Monoclinic Cr6C5 from first principles

This crystal was modelled from Mo6C5 (C2/m; itself made from Nb6C5 by substitution) by replacing Mo by Cr.

r2SCAN: meta-GGA DFT (VASP), gave the structure
PBEsol: plane-wave DFT (GPAW), relaxed for itself
PET-OMat-S: machine-learned potential, relaxed for itself

Computing times, on virtual CPUs of a shared Intel Xeon server
Method | k-points | One run
r2SCAN (VASP) | 7×7×6 | not given
r2SCAN (GPAW) | 7×7×6 | 4.7 min on 8 CPUs
PBEsol (GPAW) | 7×7×6 | 1.9 min on 6 CPUs
LAK (VASP) | 7×7×6 | not given
PET-OMat-S | n/a | under 1 s on 1 CPU
One run is the wall time to compute the 11-atom cell from scratch, at fixed geometry with those k-points, plus any analysis of its bands, orbitals and charges, which differs between methods.

The properties listed below are for a state with no moment on Cr. The formation energy's elemental references include diamond-cubic C. The density of states is a broadened average over interpolated bands, and can be 20% or more from the value at the Fermi level itself.

Property | Method and value
Formation energy (eV/atom) | r2SCAN gives 0.111, PBEsol gives −0.069, PET-OMat-S gives −0.054
Volume per atom (Å³) | r2SCAN gives 9.24, PBEsol gives 8.97, PET-OMat-S gives 9.28
Bulk modulus (GPa) | PET-OMat-S gives 206
Density of states within 0.4 eV of E_F (states/eV per atom) | r2SCAN gives 0.98, PBEsol gives 1.01

It has no band gap in r2SCAN, and the states at the Fermi level are mainly Cr d.

At 0 K, PET-OMat-S finds no imaginary vibration at the zone centre. In r2SCAN it is unstable against its elements.

{"space_group": "C2/m (No. 12)", "abc_angstrom": [5.006, 8.684, 4.966], "angles": [90, 109.71, 90], "sites": [["C", "2d", 0, 0.5, 0.5], ["C", "4g", 0, 0.333, 0], ["C", "4h", 0, 0.1582, 0.5], ["Cr", "4i", 0.2767, 0, 0.7224], ["Cr", "8j", 0.2728, 0.1879, 0.26]]}